Relaxed structures: VTaCN

In VTaCN, every N atom was replaced by O or P. Each began in the structure of VTaCN, and the atoms and the lattice relaxed within its symmetry.

VTaCP (P-6m2), unstable to distortion according to a learned potential, relaxed in r2SCAN (VASP):
{"group": "P-6m2", "cell": {"a": 4.003, "c": 4.437}, "sites": [["C", "1f", "2/3", "1/3", 0.5], ["P", "1c", "1/3", "2/3", 0], ["Ta", "1e", "2/3", "1/3", 0], ["V", "1d", "1/3", "2/3", 0.5]]}

VTaCO (P-6m2), held on the lattice of VTaCN, spin-polarized, relaxed in PBEsol (our DFT code):
{"group": "P-6m2", "cell": {"a": 3.522, "c": 4.241}, "sites": [["C", "1f", "2/3", "1/3", 0.5], ["O", "1c", "1/3", "2/3", 0], ["Ta", "1e", "2/3", "1/3", 0], ["V", "1d", "1/3", "2/3", 0.5]]}

VTaCO (P-6m2), held on the lattice of VTaCN, spin-polarized, relaxed in r2SCAN (VASP):
{"group": "P-6m2", "cell": {"a": 3.541, "c": 4.275}, "sites": [["C", "1f", "2/3", "1/3", 0.5], ["O", "1c", "1/3", "2/3", 0], ["Ta", "1e", "2/3", "1/3", 0], ["V", "1d", "1/3", "2/3", 0.5]]}
